Relaxed structures: Ca2LaBiO6

The amount of S in Ca2LaBiO6 was varied, by putting it in place of one O atom in cells of 70, 40 and 10 atoms. In each cell the atoms and the lattice relaxed.

Ca2LaBiO6 (R-3), relaxed in MS1 (VASP):
{"group": "R-3", "cell": {"a": 6.049, "c": 14.863}, "sites": [["Bi", "3b", 0, 0, 0.5], ["Ca", "6c", 0, 0, 0.2841], ["La", "3a", 0, 0, 0], ["O", "18f", 0.0267, 0.7347, 0.5879]]}

Ca2LaBiO6 (R-3), relaxed in r2SCAN+rVV10 (our DFT code):
{"group": "R-3", "cell": {"a": 5.999, "c": 14.679}, "sites": [["Bi", "3b", 0, 0, 0.5], ["Ca", "6c", 0, 0, 0.2828], ["La", "3a", 0, 0, 0], ["O", "18f", 0.0222, 0.7326, 0.5873]]}

S substituting for O in Ca2LaBiO6 (R-3), 2.38% S, relaxed in HSE06 (our DFT code):
70
Lattice="-9.0167 -1.7387 -4.848 3.0745 8.6475 -4.9573 6.0802 -6.9119 -4.9884" pbc="T T T"
La 0.143 -0.002 -14.788
O 3.94 -0.252 -11.142
O -2.142 -0.179 -11.063
O -1.575 3.271 -11.07
O -1.937 -3.086 -11.025
O 1.499 -1.802 -11.037
O 1.068 2.075 -11.045
Ca 0.071 0.022 -10.572
La 3.274 1.811 -10.141
La 0.092 -3.426 -9.855
La -2.941 1.709 -9.824
Ca 3.272 -1.903 -9.31
Ca -2.973 -1.757 -9.069
Ca 0.139 3.413 -9.149
O 2.173 -3.825 -8.753
O 7.821 0.129 -8.755
O 5.244 1.402 -8.797
O 2.436 3.694 -8.779
O -3.639 -6.696 -8.673
O -1.282 -5.037 -8.652
O -3.938 -3.841 -8.681
O -0.658 -1.495 -8.661
O 5.46 -1.498 -8.726
O -0.847 1.357 -8.675
O -3.703 3.685 -8.67
O -1.296 5.232 -8.716
O -3.86 6.577 -8.67
O -4.278 0.14 -8.611
S 2.192 0.193 -8.124
Bi 6.138 0.039 -7.456
Bi -2.979 -5.186 -7.383
Bi 3.106 -5.173 -7.44
Bi -5.967 -0.014 -7.371
Bi -2.944 5.176 -7.417
Bi 3.107 5.171 -7.437
Bi -0.125 -0.026 -7.255
O 4.01 -6.552 -6.152
O 3.838 -3.654 -6.187
O -1.858 -0.163 -6.169
O 4.034 3.793 -6.165
O 3.784 6.699 -6.159
O 1.45 -5.165 -6.146
O -2.305 -3.685 -6.087
O -5.083 -1.386 -6.055
O -7.684 -0.143 -6.116
O 4.562 -0.075 -6.068
O -5.31 1.504 -6.059
O -2.012 3.766 -6.145
O 1.437 4.99 -6.141
O 0.744 -1.385 -5.901
O 0.572 1.452 -5.927
Ca 3.026 1.716 -5.765
Ca -6.005 -3.498 -5.685
Ca 6.1 -3.422 -5.724
Ca 0.139 6.882 -5.656
Ca -0.046 -3.444 -5.616
Ca -3.028 1.723 -5.641
La 3.016 -1.69 -5.114
La 0.068 3.433 -4.916
La -3.048 -1.745 -4.835
Ca 3.056 5.175 -4.251
Ca 3.093 -5.117 -4.202
Ca -6.036 0.017 -4.224
Ca 0.06 -0.029 -4.038
O 2.37 0.211 -3.808
O 2.14 3.089 -3.816
O 1.718 -3.265 -3.746
O -1.006 -2.094 -3.665
O -3.779 0.226 -3.674
O -1.342 1.834 -3.737

S substituting for O in Ca2LaBiO6 (R-3), 2.38% S, relaxed in r2SCAN (our DFT code):
70
Lattice="-9.0503 -1.7465 -4.8492 3.0856 8.6794 -4.9552 6.103 -6.9403 -4.9907" pbc="T T T"
La 0.142 -0.006 -14.789
O 3.968 -0.262 -11.138
O -2.138 -0.18 -11.056
O -1.588 3.286 -11.059
O -1.949 -3.106 -11.017
O 1.501 -1.803 -11.029
O 1.066 2.073 -11.037
Ca 0.073 0.019 -10.575
La 3.286 1.813 -10.146
La 0.093 -3.442 -9.857
La -2.95 1.712 -9.821
Ca 3.288 -1.917 -9.316
Ca -2.979 -1.765 -9.061
Ca 0.142 3.425 -9.146
O 2.185 -3.835 -8.764
O 7.853 0.119 -8.761
O 5.268 1.416 -8.811
O 2.44 3.7 -8.79
O -3.661 -6.725 -8.687
O -1.282 -5.064 -8.66
O -3.954 -3.85 -8.696
O -0.662 -1.5 -8.672
O 5.475 -1.509 -8.731
O -0.837 1.369 -8.686
O -3.729 3.696 -8.68
O -1.297 5.237 -8.729
O -3.868 6.609 -8.68
O -4.286 0.132 -8.615
S 2.218 0.178 -8.114
Bi 6.156 0.041 -7.454
Bi -2.994 -5.207 -7.386
Bi 3.117 -5.195 -7.441
Bi -5.992 -0.017 -7.373
Bi -2.955 5.193 -7.42
Bi 3.12 5.184 -7.437
Bi -0.125 -0.027 -7.255
O 3.866 -3.669 -6.184
O -1.865 -0.158 -6.16
O 4.047 3.797 -6.152
O 4.017 -6.589 -6.144
O 1.454 -5.171 -6.137
O -2.311 -3.697 -6.081
O -7.72 -0.137 -6.109
O -5.325 1.511 -6.053
O -2.022 3.762 -6.149
O 1.436 5.012 -6.133
O 3.802 6.723 -6.148
O -5.107 -1.402 -6.045
O 4.577 -0.059 -6.045
O 0.737 -1.398 -5.891
O 0.587 1.455 -5.916
Ca 3.033 1.724 -5.763
Ca -6.03 -3.514 -5.692
Ca 6.124 -3.435 -5.729
Ca 0.141 6.905 -5.657
Ca -0.05 -3.46 -5.623
Ca -3.043 1.726 -5.645
La 3.026 -1.695 -5.127
La 0.064 3.444 -4.915
La -3.061 -1.752 -4.835
Ca 3.103 -5.133 -4.204
Ca -6.062 0.018 -4.222
Ca 3.064 5.193 -4.247
Ca 0.057 -0.035 -4.034
O 1.729 -3.279 -3.757
O 2.371 0.206 -3.816
O -1.347 1.827 -3.751
O 2.151 3.108 -3.824
O -1.012 -2.1 -3.672
O -3.807 0.227 -3.68

S substituting for O in Ca2LaBiO6 (R-3), 2.38% S, relaxed in r2SCAN+rVV10 (our DFT code):
70
Lattice="-9.0281 -1.7437 -4.8226 3.0783 8.6517 -4.9237 6.0875 -6.9215 -4.9653" pbc="T T T"
La 0.139 -0.013 -14.701
O 3.968 -0.272 -11.075
O -1.945 -3.1 -10.954
O 1.497 -1.801 -10.971
O -2.124 -0.176 -10.999
O 1.068 2.066 -10.972
O -1.59 3.268 -11.003
Ca 0.08 0.017 -10.523
La 3.283 1.8 -10.096
La 0.093 -3.432 -9.803
La -2.938 1.703 -9.762
Ca 3.283 -1.92 -9.26
Ca 0.033 -6.903 -9.156
Ca 0.148 3.413 -9.077
Ca -2.973 -1.763 -8.985
O 5.252 1.413 -8.761
O -3.954 -3.84 -8.65
O 2.178 -3.827 -8.714
O 5.46 -1.512 -8.675
O 7.835 0.111 -8.709
O 2.441 3.679 -8.74
O -1.294 5.21 -8.683
O -3.651 -6.708 -8.64
O -1.276 -5.049 -8.607
O -0.66 -1.501 -8.621
O -4.27 0.134 -8.557
O -0.828 1.367 -8.635
O -3.727 3.678 -8.631
O -3.86 6.591 -8.625
S 2.224 0.169 -8.059
Bi 3.108 -5.185 -7.4
Bi 6.141 0.042 -7.408
Bi -2.948 5.171 -7.381
Bi 3.115 5.167 -7.396
Bi -2.989 -5.192 -7.347
Bi -5.977 -0.022 -7.332
Bi -0.124 -0.028 -7.211
O 3.865 -3.657 -6.161
O 4.009 -6.576 -6.113
O 1.454 -5.145 -6.097
O -2.31 -3.68 -6.052
O -1.88 -0.164 -6.149
O -7.712 -0.143 -6.088
O -2.013 3.74 -6.121
O 4.045 3.782 -6.12
O 1.43 4.983 -6.103
O 3.788 6.708 -6.116
O -5.096 -1.401 -6.011
O 4.57 -0.047 -6.001
O -5.319 1.508 -6.02
O 0.592 1.443 -5.878
O 0.727 -1.396 -5.848
Ca -6.018 -3.508 -5.688
Ca 6.112 -3.425 -5.712
Ca 3.028 1.723 -5.736
Ca -0.057 -3.454 -5.607
Ca -3.041 1.718 -5.628
Ca 0.148 6.877 -5.635
La 3.018 -1.688 -5.119
La 0.059 3.429 -4.884
La -3.058 -1.745 -4.803
Ca 3.094 -5.113 -4.162
Ca 3.055 5.173 -4.209
Ca 0.065 -0.042 -3.981
O 2.371 0.195 -3.792
O 2.142 3.097 -3.802
O 1.733 -3.257 -3.73
O -1.346 1.807 -3.735
O -1.018 -2.095 -3.646
O -3.815 0.222 -3.649

S substituting for O in Ca2LaBiO6 (R-3), 4.17% S, relaxed in HSE06 (our DFT code):
40
Lattice="-5.9996 3.4423 -4.8386 6.1706 3.4613 -5.0321 0.0691 -6.9196 -4.9464" pbc="T T T"
O 1.569 -1.838 -11.085
O -2.19 -0.202 -11.083
O 1.155 2.022 -11.06
Ca 0.077 -0.001 -10.655
La 0.148 -3.432 -9.814
Ca 3.383 -1.953 -9.348
Ca -2.916 -1.69 -9.163
Ca 0.156 3.398 -9.129
O 2.261 -3.868 -8.819
O 5.586 -1.561 -8.792
O -0.823 1.341 -8.763
O 2.453 3.708 -8.772
O -3.822 -3.78 -8.676
O -0.637 -1.467 -8.691
O -4.287 0.123 -8.668
O -1.174 5.337 -8.633
S 2.274 0.098 -8.082
Bi -5.937 -0.026 -7.311
Bi -0.073 0.018 -7.309
O 1.463 -5.368 -6.255
O -1.819 -0.024 -6.25
O 4.124 3.759 -6.235
O -2.2 -3.728 -6.088
O 4.656 -0.122 -6.098
O -5.193 1.512 -6.094
O -1.96 3.857 -6.076
O 0.604 1.516 -5.978
O 0.708 -1.381 -5.923
Ca 3.083 1.704 -5.83
Ca 0.066 -3.54 -5.622
Ca -2.958 1.823 -5.626
La 3.039 -1.677 -5.156
La -2.868 -1.66 -5.055
La -5.956 3.374 -4.869
Ca 0.112 0.004 -4.048
O 2.433 0.202 -3.852
O -0.933 -2.103 -3.702
O -1.315 1.857 -3.702
Bi 3.11 1.716 -2.569
Bi -3.007 1.725 -2.452

S substituting for O in Ca2LaBiO6 (R-3), 4.17% S, relaxed in PBEsol (our DFT code):
40
Lattice="-5.9902 3.4337 -4.8456 6.146 3.4492 -5.0234 0.0642 -6.916 -4.9576" pbc="T T T"
O 1.532 -1.836 -11.062
O -2.2 -0.202 -11.088
O 1.14 1.986 -11.041
Ca 0.044 -0.015 -10.666
La 0.135 -3.433 -9.829
Ca 3.361 -1.962 -9.356
Ca -2.921 -1.692 -9.187
Ca 0.139 3.388 -9.136
O 2.235 -3.861 -8.846
O 5.56 -1.589 -8.805
O -0.838 1.34 -8.803
O 2.426 3.676 -8.784
O -3.826 -3.769 -8.709
O -0.651 -1.479 -8.731
O -4.267 0.123 -8.702
O -1.173 5.317 -8.657
S 2.327 0.073 -8.022
Bi -5.924 -0.033 -7.322
Bi -0.07 0.012 -7.328
O 1.435 -5.366 -6.238
O -1.814 -0.033 -6.22
O 4.11 3.733 -6.216
O -2.198 -3.719 -6.073
O 4.629 -0.118 -6.07
O -5.172 1.508 -6.082
O -1.958 3.832 -6.065
O 0.611 1.524 -5.973
O 0.7 -1.407 -5.917
Ca 3.064 1.7 -5.81
Ca 0.055 -3.545 -5.624
Ca -2.951 1.809 -5.62
La 3.013 -1.673 -5.18
La -2.877 -1.67 -5.045
La -5.947 3.366 -4.886
Ca 0.087 -0.001 -4.09
O 2.398 0.185 -3.874
O -0.95 -2.097 -3.724
O -1.304 1.854 -3.723
Bi 3.09 1.704 -2.568
Bi -3.007 1.724 -2.454

S substituting for O in Ca2LaBiO6 (R-3), 4.17% S, relaxed in r2SCAN (our DFT code):
40
Lattice="-6.0191 3.4483 -4.8423 6.1908 3.4675 -5.036 0.0691 -6.9438 -4.9586" pbc="T T T"
O 1.568 -1.846 -11.093
O -2.195 -0.207 -11.095
O 1.156 2.01 -11.059
Ca 0.071 -0.012 -10.676
La 0.149 -3.448 -9.826
Ca 3.399 -1.97 -9.366
Ca -2.923 -1.693 -9.172
Ca 0.154 3.401 -9.126
O 2.275 -3.882 -8.849
O 5.6 -1.579 -8.804
O -0.825 1.343 -8.792
O 2.451 3.708 -8.79
O -3.826 -3.785 -8.698
O -0.643 -1.479 -8.717
O -4.298 0.119 -8.695
O -1.168 5.342 -8.641
S 2.305 0.073 -8.07
Bi -5.953 -0.03 -7.316
Bi -0.077 0.014 -7.321
O 1.458 -5.384 -6.265
O -1.844 -0.025 -6.27
O 4.142 3.752 -6.239
O -2.198 -3.747 -6.089
O 4.674 -0.108 -6.086
O -5.196 1.521 -6.101
O -1.965 3.858 -6.072
O 0.611 1.519 -5.979
O 0.688 -1.396 -5.918
Ca 3.093 1.707 -5.836
Ca 0.064 -3.559 -5.632
Ca -2.965 1.826 -5.637
La 3.042 -1.679 -5.185
La -2.878 -1.671 -5.057
La -5.972 3.379 -4.871
Ca 0.112 -0.004 -4.041
O 2.435 0.194 -3.867
O -0.942 -2.104 -3.709
O -1.315 1.847 -3.718
Bi 3.12 1.717 -2.571
Bi -3.017 1.727 -2.456

S substituting for O in Ca2LaBiO6 (R-3), 4.17% S, relaxed in r2SCAN+rVV10 (our DFT code):
40
Lattice="-6.0036 3.4333 -4.8083 6.1768 3.4532 -5.0024 0.069 -6.9285 -4.9345" pbc="T T T"
O 1.568 -1.857 -11.031
O -2.193 -0.214 -11.024
O 1.155 1.994 -10.985
Ca 0.073 -0.027 -10.626
La 0.152 -3.452 -9.761
Ca 3.398 -1.976 -9.31
Ca -2.906 -1.68 -9.088
Ca 0.149 3.376 -9.037
O 2.281 -3.883 -8.808
O -0.825 1.326 -8.752
O 5.586 -1.585 -8.741
O -0.631 -1.491 -8.667
O -4.297 0.118 -8.654
O 2.437 3.686 -8.734
O -3.803 -3.771 -8.647
O -1.144 5.325 -8.559
S 2.302 0.047 -8.005
Bi -5.936 -0.033 -7.265
Bi -0.087 0.006 -7.274
O 1.443 -5.377 -6.251
O -1.897 -0.042 -6.306
O 4.146 3.731 -6.204
O -2.189 -3.743 -6.056
O -5.173 1.539 -6.091
O 4.67 -0.093 -6.035
O -1.953 3.843 -6.024
O 0.655 -1.389 -5.86
O 0.598 1.51 -5.946
Ca 3.088 1.703 -5.812
Ca 0.063 -3.559 -5.611
Ca -2.952 1.818 -5.622
La 3.03 -1.671 -5.174
La -2.866 -1.669 -5.022
La -5.949 3.363 -4.827
Ca 0.134 -0.021 -3.95
O 2.448 0.186 -3.841
O -0.957 -2.097 -3.671
O -1.309 1.816 -3.702
Bi 3.119 1.709 -2.55
Bi -3.006 1.716 -2.444

S substituting for O in Ca2LaBiO6 (R-3), 16.7% S, relaxed in HSE06 (our DFT code):
10
Lattice="3.2809 5.2879 -0.1127 -6.4088 -0.0858 0.4007 -0.3888 -3.4123 4.8169" pbc="T T T"
O -4.388 -0.586 1.172
Ca -3.017 1.245 1.177
O -0.766 1.957 1.226
S 2.119 3.644 1.651
Bi -3.578 -1.752 2.685
O -2.871 0.169 3.431
O 0.57 2.147 3.912
Ca -0.495 0.118 3.996
O -5.095 -1.709 4.093
La -3.463 1.966 4.789

S substituting for O in Ca2LaBiO6 (R-3), 16.7% S, relaxed in PBEsol (our DFT code):
10
Lattice="3.2535 5.2933 -0.1008 -6.3599 -0.0824 0.3872 -0.375 -3.4119 4.7991" pbc="T T T"
O -4.373 -0.582 1.142
Ca -3.006 1.243 1.166
O -0.76 1.954 1.174
S 2.153 3.652 1.682
Bi -3.542 -1.754 2.667
O -2.831 0.21 3.392
O 0.564 2.113 3.918
Ca -0.497 0.107 3.996
O -5.046 -1.677 4.125
La -3.438 1.981 4.759

S substituting for O in Ca2LaBiO6 (R-3), 16.7% S, relaxed in r2SCAN (our DFT code):
10
Lattice="3.2853 5.3081 -0.1074 -6.4173 -0.0857 0.4039 -0.3914 -3.4192 4.82" pbc="T T T"
O -4.397 -0.581 1.166
Ca -3.026 1.25 1.178
O -0.774 1.968 1.207
S 2.142 3.658 1.666
Bi -3.586 -1.756 2.689
O -2.865 0.187 3.428
O 0.56 2.139 3.926
Ca -0.501 0.112 4.011
O -5.098 -1.69 4.127
La -3.475 1.978 4.794

S substituting for O in Ca2LaBiO6 (R-3), 16.7% S, relaxed in MS1 (VASP):
10
Lattice="3.3036 5.3552 -0.1106 -6.4358 -0.0975 0.398 -0.3915 -3.453 4.8597" pbc="T T T"
O -4.43 -0.598 1.171
Ca -3.037 1.258 1.184
O -0.759 1.979 1.196
S 2.156 3.707 1.678
Bi -3.594 -1.783 2.704
O -2.887 0.198 3.451
Ca -0.488 0.096 4.041
O 0.594 2.151 3.952
O -5.118 -1.736 4.168
La -3.468 1.976 4.82

S substituting for O in Ca2LaBiO6 (R-3), 16.7% S, relaxed in r2SCAN+rVV10 (our DFT code):
10
Lattice="3.2799 5.2919 -0.0975 -6.3987 -0.0898 0.3993 -0.3909 -3.4001 4.7938" pbc="T T T"
O -4.384 -0.584 1.152
Ca -3.018 1.247 1.176
O -0.769 1.95 1.221
S 2.143 3.648 1.661
Bi -3.577 -1.749 2.674
O -2.856 0.186 3.412
O 0.562 2.138 3.916
Ca -0.493 0.12 3.978
O -5.086 -1.671 4.111
La -3.463 1.98 4.774
